Computed properties of Ni2AgPb (I4/mmm)

Ni2AgPb was modelled from Ni2CuSn (Pmmn) by replacing Sn by Pb, then replacing Cu by Ag.

Structure relaxed by r2SCAN in the program VASP. Relaxed separately: PBEsol (VASP) and the machine-learned potential MACE-MPA-0.

Computing times, on virtual CPUs of a shared Intel Xeon server
Method | k-points | One run
r2SCAN (VASP) | 9×7×9 | not given
r2SCAN (GPAW) | 9×7×9 | 7.9 min on 8 CPUs
PBEsol (VASP) | 9×7×9 | not given
MACE-MPA-0 | n/a | under 1 s on 1 CPU
One run is the wall time to compute the 8-atom cell from scratch, at fixed geometry with those k-points, plus any analysis of its bands, orbitals and charges, which differs between methods.

The relaxed crystal lies within 0.1 Å of the higher symmetry Fm-3m. In a test of crystals so near a higher symmetry, about one in twenty had stopped over 1 meV per atom short of its minimum. The properties listed below are for a state with no moment on Ni. The density of states is a broadened average over interpolated bands, and can be 20% or more from the value at the Fermi level itself.

The crystal is tetragonal (I4/mmm). Its 8-atom cell in extended XYZ format, in Å:
8
Lattice="4.4191 0 0 0 6.2153 0 0 0 4.4191" pbc="T T T"
Ni 2.21 4.662 1.105
Ni 0 4.662 3.314
Ni 2.21 1.554 1.105
Ni 0 1.554 3.314
Ag 2.21 3.108 3.314
Ag 0 0 1.105
Pb 2.21 0 3.314
Pb 0 3.108 1.105

Property | Method and value
Formation energy (eV/atom) | r2SCAN gives 0.221, PBEsol gives 0.165, MACE-MPA-0 gives 0.210
Volume per atom (Å³) | r2SCAN gives 15.17, PBEsol gives 14.84, MACE-MPA-0 gives 15.68
Bulk modulus (GPa) | MACE-MPA-0 gives 105
Density of states within 0.4 eV of E_F (states/eV per atom) | r2SCAN gives 0.62, PBEsol gives 0.64

It has no band gap in r2SCAN, and the states at the Fermi level are mainly Ni d. The force field EAM disagrees on the volume per atom, giving 17.34 Å³.

At 0 K, MACE-MPA-0 finds a vibration that is very soft or unstable. In r2SCAN it is unstable against its elements.